Relaxed structures: Mn2ZnC

In Mn2ZnC, every Zn atom was replaced by Cu or Hg. Each began in the structure of Mn2ZnC, and the atoms and the lattice relaxed within its symmetry.

Mn2ZnC (R-3m), spin-polarized, relaxed in r2SCAN (VASP):
{"group": "R-3m", "cell": {"a": 2.86, "c": 19.204}, "sites": [["C", "3b", 0, 0, 0.5], ["Mn", "6c", 0, 0, 0.2233], ["Zn", "3a", 0, 0, 0]]}

Mn2ZnC (R-3m), spin-polarized, relaxed in PBEsol (GPAW):
{"group": "R-3m", "cell": {"a": 2.816, "c": 18.752}, "sites": [["C", "3b", 0, 0, 0.5], ["Mn", "6c", 0, 0, 0.2228], ["Zn", "3a", 0, 0, 0]]}

Mn2CuC (R-3m), spin-polarized, relaxed in PBEsol (GPAW):
{"group": "R-3m", "cell": {"a": 2.776, "c": 18.794}, "sites": [["C", "3b", 0, 0, 0.5], ["Cu", "3a", 0, 0, 0], ["Mn", "6c", 0, 0, 0.2246]]}

Mn2HgC (R-3m), spin-polarized, relaxed in PBEsol (GPAW):
{"group": "R-3m", "cell": {"a": 2.972, "c": 19.286}, "sites": [["C", "3b", 0, 0, 0.5], ["Hg", "3a", 0, 0, 0], ["Mn", "6c", 0, 0, 0.2166]]}

Mn2CuC (R-3m), held on the lattice of Mn2ZnC, spin-polarized, relaxed in r2SCAN (VASP):
{"group": "R-3m", "cell": {"a": 2.86, "c": 19.204}, "sites": [["C", "3b", 0, 0, 0.5], ["Cu", "3a", 0, 0, 0], ["Mn", "6c", 0, 0, 0.2249]]}

Mn2CuC (R-3m), held on the lattice of Mn2ZnC, spin-polarized, relaxed in PBEsol (GPAW):
{"group": "R-3m", "cell": {"a": 2.816, "c": 18.753}, "sites": [["C", "3b", 0, 0, 0.5], ["Cu", "3a", 0, 0, 0], ["Mn", "6c", 0, 0, 0.2241]]}
